Crystal record: LaY3Ge2I4 (Pm)

LaY3Ge2I4 was derived from La2GeI2 (R-3m) by replacing 75% of the La by Y in an ordered pattern.

Method
We optimised the atoms and lattice with plane-wave PBE+D3(BJ) in our DFT code, keeping the symmetry. We then ran the hybrid PBEsol0 (VASP) on the result.

Computing times, on virtual CPUs of a shared Intel Xeon (Granite Rapids) server
Method | k-points | One run
PBE+D3(BJ) (our DFT code) | 5×3×2 | 2 min on 1 CPU
PBEsol0 (VASP) | 3×2×1 | not given
One run is the wall time to compute the 10-atom cell from scratch, at fixed geometry with those k-points, plus any analysis of its bands, orbitals and charges, which differs between methods.

The PBEsol0 k-mesh misses a band edge, which was reached by a step of 0.48 eV along the PBE+D3(BJ) bands. Spin-orbit coupling is left out of the properties listed below, though the crystal holds I. The formation energy's elemental references include the I2 molecule.

Structure
data_LaY3Ge2I4
_symmetry_space_group_name_H-M 'Pm'
_symmetry_Int_Tables_number 6
_cell_length_a 7.347
_cell_length_b 4.259
_cell_length_c 10.79
_cell_angle_alpha 90
_cell_angle_beta 103.08
_cell_angle_gamma 90
loop_
_atom_site_label
_atom_site_fract_x
_atom_site_fract_y
_atom_site_fract_z
Ge1 0.9954 0 0.9958
Ge2 0.5019 0.5 0.9949
I1 0.2194 0 0.6635
I2 0.7214 0.5 0.6598
I3 0.7978 0 0.3402
I4 0.2646 0.5 0.3497
Y1 0.8815 0.5 0.1434
La1 0.3865 0 0.1562
Y2 0.1158 0.5 0.8508
Y3 0.6158 0 0.8459

Stability
At 0 K, PBE+D3(BJ) finds no imaginary vibration at the zone centre. Its PBE+D3(BJ) energy of mixing from La2GeI2 and Y2GeI2 in the R-3m structure is +7 meV/atom.

Properties
Property | Method and value
Band gap (eV) | PBE+D3(BJ) gives 0.12, PBEsol0 gives 1.20
Formation energy (eV/atom) | PBE+D3(BJ) gives −1.453
Volume per atom (Å³) | PBE+D3(BJ) gives 32.89
Bulk modulus (GPa) | PBE+D3(BJ) gives 26

The machine-learned potential PET-OMAD-S+D3(BJ) disagrees on the volume per atom, giving 30.39 Å³.